Relaxed structures: HgCd3S2Se2

In HgCd3S2Se2, a fraction x of the Hg atoms was replaced by Mg. Every composition used one cell of 16 atoms with 2 of these sites, and the atoms and the lattice relaxed.

HgCd3S2Se2 (Cm), relaxed in HSE06 (VASP):
{"group": "Cm", "cell": {"a": 7.382, "b": 4.261, "c": 14.143, "beta": 100.0}, "sites": [["Cd", "2a", 0.0001, 0, 0.0001], ["Cd", "2a", 0.2464, 0.5, 0.24], ["Cd", "2a", 0.4999, 0, 0.4993], ["Hg", "2a", 0.2535, 0, 0.7606], ["S", "2a", 0.0611, 0, 0.1839], ["S", "2a", 0.3149, 0, 0.9445], ["Se", "2a", 0.0635, 0.5, 0.6902], ["Se", "2a", 0.3106, 0.5, 0.4313]]}

HgCd3S2Se2 (Cm), relaxed in PBEsol (GPAW):
{"group": "Cm", "cell": {"a": 7.298, "b": 4.215, "c": 14.002, "beta": 100.02}, "sites": [["Cd", "2a", 0.0002, 0, 0.0008], ["Cd", "2a", 0.2465, 0.5, 0.2395], ["Cd", "2a", 0.4995, 0, 0.4985], ["Hg", "2a", 0.254, 0, 0.7616], ["S", "2a", 0.0614, 0, 0.1843], ["S", "2a", 0.3153, 0, 0.9461], ["Se", "2a", 0.063, 0.5, 0.6887], ["Se", "2a", 0.3101, 0.5, 0.4304]]}

HgCd3S2Se2 (Cm), relaxed in r2SCAN (VASP):
{"group": "Cm", "cell": {"a": 7.374, "b": 4.259, "c": 14.137, "beta": 100.03}, "sites": [["Cd", "2a", 0.0004, 0.5, 0.5011], ["Cd", "2a", 0.2534, 0, 0.7603], ["Cd", "2a", 0.4999, 0.5, 0.9997], ["Hg", "2a", 0.2462, 0.5, 0.2387], ["S", "2a", 0.1849, 0.5, 0.0545], ["S", "2a", 0.4386, 0.5, 0.816], ["Se", "2a", 0.1898, 0, 0.5692], ["Se", "2a", 0.4368, 0, 0.3105]]}

MgHgCd6S4Se4 (Pm), relaxed in PBEsol (GPAW):
{"group": "Pm", "cell": {"a": 7.249, "b": 4.202, "c": 13.938, "beta": 100.12}, "sites": [["Cd", "1a", 0.0008, 0, 0.9996], ["Cd", "1a", 0.4997, 0, 0.5004], ["Cd", "1a", 0.7466, 0, 0.2401], ["Cd", "1b", 0.0015, 0.5, 0.5024], ["Cd", "1b", 0.2465, 0.5, 0.2395], ["Cd", "1b", 0.4985, 0.5, 0.9987], ["Hg", "1b", 0.7545, 0.5, 0.7585], ["Mg", "1a", 0.2509, 0, 0.7621], ["S", "1a", 0.0615, 0, 0.1835], ["S", "1a", 0.3133, 0, 0.9401], ["S", "1b", 0.5611, 0.5, 0.1828], ["S", "1b", 0.8155, 0.5, 0.9449], ["Se", "1a", 0.5528, 0, 0.6909], ["Se", "1a", 0.8116, 0, 0.4322], ["Se", "1b", 0.075, 0.5, 0.6936], ["Se", "1b", 0.3102, 0.5, 0.4308]]}

MgHgCd6S4Se4 (Pm), relaxed in r2SCAN (VASP):
{"group": "Pm", "cell": {"a": 7.322, "b": 4.241, "c": 14.057, "beta": 100.12}, "sites": [["Cd", "1a", 0.0009, 0, 0.9989], ["Cd", "1a", 0.5, 0, 0.5012], ["Cd", "1a", 0.7466, 0, 0.2403], ["Cd", "1b", 0.0019, 0.5, 0.5035], ["Cd", "1b", 0.2466, 0.5, 0.2399], ["Cd", "1b", 0.4976, 0.5, 0.9977], ["Hg", "1b", 0.7548, 0.5, 0.7579], ["Mg", "1a", 0.2507, 0, 0.7614], ["S", "1a", 0.0615, 0, 0.1832], ["S", "1a", 0.3123, 0, 0.9377], ["S", "1b", 0.5606, 0.5, 0.1822], ["S", "1b", 0.8151, 0.5, 0.9443], ["Se", "1a", 0.552, 0, 0.6923], ["Se", "1a", 0.8119, 0, 0.4328], ["Se", "1b", 0.077, 0.5, 0.6954], ["Se", "1b", 0.3103, 0.5, 0.4314]]}

MgCd3S2Se2 (Cm), relaxed in HSE06 (VASP):
{"group": "Cm", "cell": {"a": 7.311, "b": 4.22, "c": 13.967, "beta": 100.04}, "sites": [["Cd", "2a", 0.0022, 0.5, 0.5055], ["Cd", "2a", 0.2466, 0.5, 0.2404], ["Cd", "2a", 0.4983, 0.5, 0.9958], ["Mg", "2a", 0.2529, 0, 0.7587], ["S", "2a", 0.0603, 0, 0.1812], ["S", "2a", 0.3119, 0, 0.9363], ["Se", "2a", 0.0662, 0.5, 0.6985], ["Se", "2a", 0.3116, 0.5, 0.4336]]}

MgCd3S2Se2 (Cm), relaxed in PBEsol (GPAW):
{"group": "Cm", "cell": {"a": 7.24, "b": 4.181, "c": 13.826, "beta": 100.06}, "sites": [["Cd", "2a", 0.0011, 0, 0.0032], ["Cd", "2a", 0.2534, 0, 0.7602], ["Cd", "2a", 0.4986, 0, 0.4956], ["Mg", "2a", 0.247, 0.5, 0.241], ["S", "2a", 0.1872, 0.5, 0.0615], ["S", "2a", 0.4394, 0.5, 0.8181], ["Se", "2a", 0.1891, 0, 0.5672], ["Se", "2a", 0.4344, 0, 0.3031]]}

MgCd3S2Se2 (Cm), relaxed in r2SCAN (VASP):
{"group": "Cm", "cell": {"a": 7.301, "b": 4.216, "c": 13.949, "beta": 100.06}, "sites": [["Cd", "2a", 0.0014, 0, 0.0042], ["Cd", "2a", 0.2532, 0, 0.7598], ["Cd", "2a", 0.498, 0, 0.4942], ["Mg", "2a", 0.2472, 0.5, 0.2415], ["S", "2a", 0.188, 0.5, 0.0638], ["S", "2a", 0.4396, 0.5, 0.8187], ["Se", "2a", 0.1888, 0, 0.5665], ["Se", "2a", 0.4338, 0, 0.3012]]}
